AlScIn2N4 (R-3m)

AlScIn2N4 was built from YScIn2N4 (R-3m; itself made from ScN by substitution) by replacing Y by Al.

Method
VASP relaxed the cell in PBEsol, with PBE PAW potentials (N, Al, Sc_sv, In_d), a 520 eV cutoff, Gaussian smearing of 0.02 eV. A copy was also relaxed with the machine-learned potential PET-OMAD-S and r2SCAN (VASP).

Computing times, on virtual CPUs of a shared Intel Xeon server
Method | k-points | One run
PBEsol (VASP) | 8×8×8 | 83 s on 1 CPU
r2SCAN (VASP) | 8×8×8 | 2.7 min on 2 CPUs
PET-OMAD-S | n/a | under 1 s on 1 CPU
One run is the wall time to compute the 8-atom cell from scratch, at fixed geometry with those k-points, plus any analysis of its bands, orbitals and charges, which differs between methods.

The thermal expansion is from quasi-harmonic theory to first order, for the perfect crystal. Against 85 measured crystals, PBEsol's mean coefficient was typically 8% off in insulators and 12% in metals, mostly too low, and one time in ten a quarter off or more. The phonons were computed in supercells, with k-meshes of their own. The learned potential's expansion is only a rough guide: typically 10% off PBEsol's, and at times a third or more.

Structure
data_AlScIn2N4
_symmetry_space_group_name_H-M 'R-3m'
_symmetry_Int_Tables_number 166
_cell_length_a 3.167
_cell_length_b 3.167
_cell_length_c 30.905
_cell_angle_alpha 90
_cell_angle_beta 90
_cell_angle_gamma 120
loop_
_atom_site_label
_atom_site_fract_x
_atom_site_fract_y
_atom_site_fract_z
N1 0 0 0.1262
N2 0 0 0.3688
Sc1 0 0 0.5
Al1 0 0 0
In1 0 0 0.2519

Stability
At 0 K, PBEsol finds no imaginary vibration at the zone centre.

Properties
Method | Band gap (eV) | Formation energy (eV/atom) | Volume per atom (Å³) | Mean linear thermal expansion coefficient at 300 K (10⁻⁶/K)
PBEsol | 1.69 | −0.694 | 11.18 | 9.84
PET-OMAD-S | n/a | −0.692 | 11.13 | 10.00
r2SCAN | 2.19 | −0.784 | 11.28 | n/a

In PBEsol the valence edge is mainly N p; the conduction edge is mainly Sc d and In s.